Relaxed structures: ZnTiO3

The amount of Mn in ZnTiO3 was varied, by putting it in place of one Zn atom in cells of 40 and 20 atoms. In each cell the atoms and the lattice relaxed.

Mn substituting for Zn in ZnTiO3 (R3c), 12.5% Mn, spin-polarized, relaxed in r2SCAN (VASP):
{"group": "R3", "cell": {"a": 10.206, "c": 13.761}, "sites": [["Mn", "3a", 0, 0, 0.9987], ["O", "9b", 0.021, 0.8501, 0.7161], ["O", "9b", 0.0215, 0.1716, 0.2156], ["O", "9b", 0.022, 0.6719, 0.2165], ["O", "9b", 0.022, 0.3501, 0.7161], ["O", "9b", 0.1459, 0.6723, 0.7168], ["O", "9b", 0.1509, 0.4787, 0.2163], ["O", "9b", 0.1606, 0.1444, 0.3826], ["O", "9b", 0.1622, 0.0173, 0.8831], ["Ti", "3a", 0, 0, 0.2793], ["Ti", "3a", 0, 0, 0.779], ["Ti", "9b", 0.0017, 0.5009, 0.2798], ["Ti", "9b", 0.1667, 0.8324, 0.1134], ["Zn", "3a", 0, 0, 0.4984], ["Zn", "9b", 0.0006, 0.5003, 0.4998], ["Zn", "9b", 0.0007, 0.5001, 0]]}

Mn substituting for Zn in ZnTiO3 (R3c), 12.5% Mn, spin-polarized, relaxed in PBEsol (VASP):
{"group": "R3", "cell": {"a": 10.169, "c": 13.731}, "sites": [["Mn", "3a", 0, 0, 0.9968], ["O", "9b", 0.0212, 0.8499, 0.7161], ["O", "9b", 0.0216, 0.6718, 0.2163], ["O", "9b", 0.0219, 0.1718, 0.216], ["O", "9b", 0.0227, 0.35, 0.7163], ["O", "9b", 0.1482, 0.6716, 0.7162], ["O", "9b", 0.1504, 0.4784, 0.2162], ["O", "9b", 0.1611, 0.1443, 0.3826], ["O", "9b", 0.1612, 0.0171, 0.8835], ["Ti", "3a", 0, 0, 0.2798], ["Ti", "3a", 0, 0, 0.7789], ["Ti", "9b", 0.0015, 0.5009, 0.2799], ["Ti", "9b", 0.1662, 0.8329, 0.1134], ["Zn", "3a", 0, 0, 0.4987], ["Zn", "9b", 0.0002, 0.4997, 0.4999], ["Zn", "9b", 0.0009, 0.5, 0.0001]]}

Mn substituting for Zn in ZnTiO3 (R3c), 25% Mn, spin-polarized, relaxed in r2SCAN (VASP):
20
Lattice="2.5576 4.4298 0 2.5576 -4.4298 0 0 -2.9532 -9.1732" pbc="T T T"
Zn 0 -2.953 -9.171
O 1.901 -2.999 -8.493
O 4.204 -1.284 -8.493
O 1.568 -0.147 -8.493
Ti 2.558 -1.477 -7.631
Zn 2.558 -4.43 -6.883
O 3.47 -2.76 -6.205
O 0.99 -1.625 -6.205
O 3.213 -0.045 -6.205
Ti 2.558 1.477 -5.324
Mn 2.558 -1.477 -4.599
O 1.54 -3.142 -3.906
O 4.508 -1.525 -3.906
O 1.624 0.237 -3.906
Ti 2.558 -4.43 -3.019
Zn 2.558 1.477 -2.29
O 3.214 -2.994 -1.607
O 0.915 -1.286 -1.607
O 3.544 -0.15 -1.607
Ti 2.558 -1.477 -0.737

Mn substituting for Zn in ZnTiO3 (R3c), 25% Mn, spin-polarized, relaxed in PBEsol (VASP):
20
Lattice="2.546 4.4097 0 2.546 -4.4097 0 0 -2.9398 -9.1547" pbc="T T T"
O 1.894 -2.987 -8.473
O 4.186 -1.277 -8.473
O 1.559 -0.147 -8.473
Ti 2.546 -1.47 -7.613
Zn 2.546 -4.41 -6.875
O 3.449 -2.744 -6.183
O 0.991 -1.615 -6.183
O 3.198 -0.051 -6.183
Ti 2.546 1.47 -5.303
Mn 2.546 -1.47 -4.612
O 1.547 -3.103 -3.902
O 4.46 -1.518 -3.902
O 1.631 0.212 -3.902
Ti 2.546 -4.41 -3.013
Zn 2.546 1.47 -2.289
O 3.2 -2.983 -1.604
O 0.909 -1.28 -1.604
O 3.529 -0.147 -1.604
Ti 2.546 -1.47 -0.738
Zn 0 0 0
